Relaxed structures: ScAg8Zn2

The outermost plane of Ag on both faces of a (110) film of ScAg8Zn2 was replaced by Cu, Cd or Au. The film has 22 atoms in its cell. They relaxed, at the in-plane lattice that an earlier step gave it.

A (110) film of ScAg8Zn2, about 8 Å thick (on the ordered crystal's own axes), relaxed in PBEsol:
22
Lattice="6.6239 0.0485 0 -2.3553 7.0917 0 0 0 20.5395" pbc="T T F"
Ag -0.335 7.041 6.678
Ag 3.606 5.953 7.064
Zn 1.185 4.799 7.391
Ag 5.306 3.863 7.659
Ag 2.724 2.584 7.906
Sc 0.011 1.389 8.197
Ag 4.025 0.12 8.592
Ag -0.927 6.084 9.121
Zn 3.212 4.79 9.453
Ag 0.692 3.711 9.802
Ag 4.635 2.476 10.063
Ag 2.017 1.325 10.477
Ag 5.959 0.091 10.737
Zn 1.084 6.103 11.086
Ag -1.401 4.761 11.418
Ag 2.626 3.682 11.947
Sc 0.016 2.364 12.342
Ag 3.927 1.218 12.633
Ag -1.01 7.03 12.88
Zn 3.111 6.095 13.149
Ag 0.69 4.94 13.475
Ag 4.631 3.852 13.861

A (110) film of ScAg8Zn2, about 8 Å thick (on the ordered crystal's own axes), with Cu for the outermost Ag, relaxed in PBEsol:
22
Lattice="6.6239 0.0485 0 -2.3553 7.0917 0 0 0 20.182" pbc="T T F"
Cu 1.989 0.081 6.755
Ag 3.665 5.996 6.909
Zn 1.169 4.884 7.234
Ag 5.304 3.861 7.498
Ag 2.7 2.595 7.715
Sc 0.035 1.397 8.027
Ag 4.025 0.157 8.382
Ag -0.906 6.079 8.949
Zn 3.209 4.782 9.268
Ag 0.701 3.721 9.632
Ag 4.632 2.475 9.883
Ag 2.02 1.326 10.299
Ag 5.95 0.08 10.55
Zn 1.087 6.111 10.914
Ag -1.422 4.766 11.233
Ag 2.626 3.645 11.8
Sc -0.008 2.356 12.155
Ag 3.951 1.206 12.467
Ag -1.008 7.032 12.684
Zn 3.127 6.009 12.948
Ag 0.631 4.897 13.273
Cu 4.662 3.72 13.427

A (110) film of ScAg8Zn2, about 8 Å thick (on the ordered crystal's own axes), with Cd for the outermost Ag, relaxed in PBEsol:
22
Lattice="6.6239 0.0485 0 -2.3553 7.0917 0 0 0 20.182" pbc="T T F"
Cd -0.24 7.03 6.42
Ag 3.62 5.962 6.868
Zn 1.26 4.678 7.185
Ag 5.316 3.873 7.496
Ag 2.772 2.525 7.715
Sc 0.008 1.409 8.009
Ag 4.055 0.047 8.465
Ag -0.93 6.1 8.938
Zn 3.233 4.767 9.24
Ag 0.691 3.728 9.611
Ag 4.64 2.467 9.899
Ag 2.012 1.334 10.283
Ag 5.96 0.074 10.571
Zn 1.063 6.126 10.942
Ag -1.398 4.744 11.244
Ag 2.597 3.755 11.717
Sc 0.02 2.344 12.173
Ag 3.879 1.276 12.467
Ag -1.02 7.02 12.686
Zn 3.036 6.215 12.997
Ag 0.676 4.931 13.314
Cd 4.536 3.863 13.762

A (110) film of ScAg8Zn2, about 8 Å thick (on the ordered crystal's own axes), with Au for the outermost Ag, relaxed in PBEsol:
22
Lattice="6.6239 0.0485 0 -2.3553 7.0917 0 0 0 20.182" pbc="T T F"
Au 1.933 0.113 6.578
Ag 3.602 5.936 6.867
Zn 1.131 4.884 7.191
Ag 5.305 3.85 7.493
Ag 2.719 2.645 7.708
Sc 0.028 1.377 8.005
Ag 4.049 0.143 8.411
Ag -0.917 6.071 8.966
Zn 3.202 4.801 9.265
Ag 0.692 3.708 9.606
Ag 4.626 2.474 9.886
Ag 2.025 1.328 10.296
Ag 5.96 0.093 10.576
Zn 1.094 6.092 10.917
Ag -1.411 4.774 11.216
Ag 2.602 3.659 11.771
Sc 0 2.376 12.177
Ag 3.933 1.156 12.474
Ag -1.009 7.043 12.689
Zn 3.165 6.01 12.991
Ag 0.694 4.957 13.315
Au 4.718 3.688 13.604
